Relaxed structures: AgCuCdSiS4

In AgCuCdSiS4, every Si atom was replaced by Ge or Sn. Each began in the structure of AgCuCdSiS4, and the atoms and the lattice relaxed within its symmetry.

AgCuCdGeS4 (I-4), relaxed in PBEsol:
{"group": "I-4", "cell": {"a": 5.561, "c": 10.729}, "sites": [["Ag", "2a", 0, 0, 0], ["Cd", "2d", 0, 0.5, 0.75], ["Cu", "2b", 0, 0, 0.5], ["Ge", "2c", 0, 0.5, 0.25], ["S", "8g", 0.2106, 0.2551, 0.3773]]}

AgCuCdSnS4 (I-4), relaxed in PBEsol:
{"group": "I-4", "cell": {"a": 5.664, "c": 11.048}, "sites": [["Ag", "2a", 0, 0, 0], ["Cd", "2d", 0, 0.5, 0.75], ["Cu", "2b", 0, 0, 0.5], ["S", "8g", 0.2252, 0.2399, 0.3834], ["Sn", "2c", 0, 0.5, 0.25]]}

AgCuCdGeS4 (I-4), held on the lattice of AgCuCdSiS4, relaxed in r2SCAN:
{"group": "I-4", "cell": {"a": 5.555, "c": 10.663}, "sites": [["Ag", "2a", 0, 0, 0], ["Cd", "2d", 0, 0.5, 0.75], ["Cu", "2b", 0, 0, 0.5], ["Ge", "2c", 0, 0.5, 0.25], ["S", "8g", 0.2078, 0.2559, 0.3756]]}

AgCuCdGeS4 (I-4), held on the lattice of AgCuCdSiS4, relaxed in PBEsol:
{"group": "I-4", "cell": {"a": 5.504, "c": 10.566}, "sites": [["Ag", "2a", 0, 0, 0], ["Cd", "2d", 0, 0.5, 0.75], ["Cu", "2b", 0, 0, 0.5], ["Ge", "2c", 0, 0.5, 0.25], ["S", "8g", 0.2113, 0.2547, 0.3777]]}
